Relaxed structures: Pd4Au2Ag

One point defect at a time was put into Pd4Au2Ag: Pd vacancy (site 8 of 8); Ag vacancy (next to 2 Ag, 2 Au and 8 Pd); H interstitial. The perfect cell has 28 atoms. Its lattice was held, and the atoms relaxed.

A neutral Pd vacancy (site 8 of 8) in Pd4Au2Ag (P1), 28-atom cell, relaxed in r2SCAN:
27
Lattice="3.2703 6.1037 0.0295 -4.9032 -0.0011 7.4443 6.5223 -6.1115 0.0127" pbc="T T T"
Pd 4.888 0.026 0.031
Pd 2.47 -1.283 0.537
Pd 7.382 -1.306 0.558
Pd 4.91 -2.582 1.074
Pd 0.812 2.214 1.606
Pd 5.699 2.248 1.641
Au 4.903 -5.204 2.146
Au 3.268 0.976 2.147
Ag 0.815 -0.469 2.615
Ag 5.721 -0.419 2.668
Ag 3.284 -1.743 3.209
Ag 1.685 4.323 3.171
Pd 0.83 -3.062 3.735
Pd -0.8 3.044 3.739
Pd 3.268 -4.348 4.273
Pd 1.635 1.754 4.261
Pd -0.821 0.453 4.791
Pd 4.077 0.458 4.815
Au 1.61 -0.859 5.328
Au -0.01 5.243 5.34
Pd -0.818 -2.158 5.852
Pd 4.09 -2.157 5.905
Au 1.644 -3.472 6.406
Au -0.019 2.657 6.444
Au 2.433 1.324 6.954
Au -2.442 1.356 6.954
Pd -1.632 6.082 7.471

A neutral Pd vacancy (site 8 of 8) in Pd4Au2Ag (P1), 28-atom cell, relaxed in PBEsol:
27
Lattice="3.2396 6.0445 0.0298 -4.8571 -0.0004 7.3763 6.4596 -6.0514 0.0111" pbc="T T T"
Pd 4.843 0.021 0.03
Pd 2.445 -1.273 0.531
Pd 7.312 -1.298 0.551
Pd 4.861 -2.557 1.064
Pd 0.802 2.191 1.592
Pd 5.643 2.225 1.625
Au 4.854 -5.157 2.124
Au 3.236 0.962 2.126
Ag 0.808 -0.462 2.594
Ag 5.667 -0.415 2.645
Ag 1.667 4.286 3.145
Ag 3.25 -1.72 3.177
Pd 0.82 -3.032 3.699
Pd -0.794 3.014 3.705
Pd 3.237 -4.298 4.23
Pd 1.62 1.743 4.222
Pd -0.811 0.453 4.75
Pd 4.04 0.457 4.772
Au 1.598 -0.848 5.278
Au -0.007 5.196 5.29
Pd -0.809 -2.133 5.799
Pd 4.05 -2.134 5.847
Au 1.625 -3.44 6.347
Au -0.02 2.632 6.385
Au -2.421 1.343 6.89
Au 2.41 1.312 6.89
Pd -1.616 6.017 7.405

A neutral Ag vacancy (next to 2 Ag, 2 Au and 8 Pd) in Pd4Au2Ag (P1), 28-atom cell, relaxed in r2SCAN:
27
Lattice="3.2703 6.1037 0.0295 -4.9032 -0.0011 7.4443 6.5223 -6.1115 0.0127" pbc="T T T"
Pd 0.008 0.015 0.012
Pd 4.898 -0.015 0.028
Pd 2.463 -1.302 0.535
Pd 7.397 -1.299 0.59
Pd 4.914 -2.59 1.072
Pd 3.262 3.524 1.112
Pd 5.7 2.212 1.642
Pd 0.836 2.283 1.657
Au 4.904 -5.207 2.158
Au 3.261 0.903 2.163
Ag 5.772 -0.46 2.678
Ag 0.758 -0.444 2.667
Ag 3.273 -1.754 3.206
Pd -0.789 3.052 3.727
Pd 4.038 3.056 3.745
Pd 3.264 -4.349 4.261
Pd 1.63 1.799 4.254
Pd -0.831 0.453 4.786
Pd 4.091 0.463 4.808
Au 1.615 -0.849 5.324
Au 0.028 5.232 5.299
Pd -0.818 -2.145 5.811
Pd 4.104 -2.143 5.885
Au 1.64 -3.456 6.393
Au 0.01 2.634 6.4
Au -2.458 1.325 6.936
Au 2.445 1.323 6.948

A neutral Ag vacancy (next to 2 Ag, 2 Au and 8 Pd) in Pd4Au2Ag (P1), 28-atom cell, relaxed in PBEsol:
27
Lattice="3.2396 6.0445 0.0298 -4.8571 -0.0004 7.3763 6.4596 -6.0514 0.0111" pbc="T T T"
Pd 0.007 0.009 0.01
Pd 4.851 -0.017 0.026
Pd 2.439 -1.293 0.528
Pd 7.322 -1.29 0.583
Pd 4.865 -2.565 1.064
Pd 3.228 3.491 1.104
Pd 5.645 2.191 1.627
Pd 0.823 2.254 1.638
Au 4.856 -5.163 2.137
Au 3.23 0.894 2.142
Ag 0.757 -0.437 2.642
Ag 5.713 -0.452 2.654
Ag 3.241 -1.732 3.176
Pd -0.783 3.022 3.693
Pd 4.002 3.028 3.711
Pd 3.234 -4.301 4.22
Pd 1.616 1.792 4.213
Pd -0.819 0.451 4.742
Pd 4.054 0.462 4.766
Au 0.031 5.183 5.249
Au 1.603 -0.836 5.274
Pd -0.808 -2.122 5.76
Pd 4.063 -2.121 5.83
Au 1.622 -3.423 6.334
Au 0.008 2.608 6.342
Au -2.435 1.312 6.872
Au 2.421 1.311 6.885

A neutral H interstitial in Pd4Au2Ag (P1), 28-atom cell, relaxed in r2SCAN:
29
Lattice="3.2703 6.1037 0.0295 -4.9032 -0.0011 7.4443 6.5223 -6.1115 0.0127" pbc="T T T"
Pd 9.74 0.02 0.069
Pd 2.397 -1.315 0.516
Pd 7.286 -1.304 0.533
Pd 4.831 -2.598 1.043
Pd 3.213 3.51 1.061
Pd 0.743 2.236 1.586
Pd 5.625 2.209 1.613
Au 4.814 -5.19 2.13
Au 3.184 0.912 2.119
Ag 0.746 -0.422 2.634
Ag 5.634 -0.441 2.633
Ag 3.198 -1.77 3.174
Ag 1.579 4.357 3.183
Pd 5.64 -3.071 3.706
Pd 4.003 3.044 3.722
Pd 3.171 -4.373 4.229
Pd 1.545 1.763 4.238
Pd -0.906 0.459 4.768
Pd 3.976 0.474 4.752
Au 1.507 -0.865 5.297
Au -0.077 5.23 5.301
Pd -0.895 -2.163 5.828
Pd 3.999 -2.247 5.83
H 3.962 -0.573 6.152
Au 1.545 -3.479 6.364
Au -0.07 2.623 6.375
Au -2.532 1.3 6.904
Au 2.341 1.327 6.935
Pd -0.097 -0.015 7.441

A neutral H interstitial in Pd4Au2Ag (P1), 28-atom cell, relaxed in PBEsol:
29
Lattice="3.2396 6.0445 0.0298 -4.8571 -0.0004 7.3763 6.4596 -6.0514 0.0111" pbc="T T T"
Pd 9.662 0.011 0.048
Pd 2.383 -1.305 0.503
Pd 7.226 -1.292 0.518
Pd 4.795 -2.569 1.03
Pd 3.19 3.472 1.049
Pd 0.744 2.21 1.565
Pd 5.577 2.188 1.593
Au 4.777 -5.141 2.101
Au 3.164 0.893 2.103
Ag 0.744 -0.421 2.601
Ag 5.59 -0.433 2.608
Ag 3.174 -1.75 3.139
Ag 1.57 4.318 3.15
Pd 5.595 -3.042 3.665
Pd 3.971 3.006 3.686
Pd 3.15 -4.322 4.185
Pd 1.541 1.75 4.194
Pd -0.889 0.458 4.719
Pd 3.953 0.454 4.726
Au 1.497 -0.856 5.234
Au -0.073 5.186 5.25
Pd 3.981 -2.207 5.769
Pd -0.879 -2.136 5.769
H 3.66 -0.56 6.227
Au 1.543 -3.444 6.299
Au -0.063 2.599 6.311
Au -2.497 1.292 6.838
Au 2.327 1.325 6.867
Pd -0.087 -0.015 7.369
